Relaxed structures: GaN

Biaxial strain was applied to GaN in the (001) plane. Positive strain is tensile. The atoms and the rest of the lattice relaxed, so that the only stress is the imposed one.

GaN (Fm-3m), -1.5% biaxial strain in the (001) plane, relaxed in PBE (VASP):
{"group": "I4/mmm", "cell": {"a": 2.976, "c": 4.34}, "sites": [["Ga", "2a", 0, 0, 0], ["N", "2b", 0, 0, 0.5]]}

GaN (Fm-3m), -3% biaxial strain in the (001) plane, relaxed in PBE (VASP):
{"group": "I4/mmm", "cell": {"a": 2.931, "c": 4.414}, "sites": [["Ga", "2a", 0, 0, 0], ["N", "2b", 0, 0, 0.5]]}

GaN (Fm-3m), -4.5% biaxial strain in the (001) plane, relaxed in PBE (VASP):
{"group": "I4/mmm", "cell": {"a": 2.886, "c": 4.496}, "sites": [["Ga", "2a", 0, 0, 0], ["N", "2b", 0, 0, 0.5]]}

GaN (Fm-3m), -4.5% biaxial strain in the (001) plane, other dimensions held, relaxed in PBE (VASP):
{"group": "I4/mmm", "cell": {"a": 2.886, "c": 4.273}, "sites": [["Ga", "2a", 0, 0, 0], ["N", "2b", 0, 0, 0.5]]}
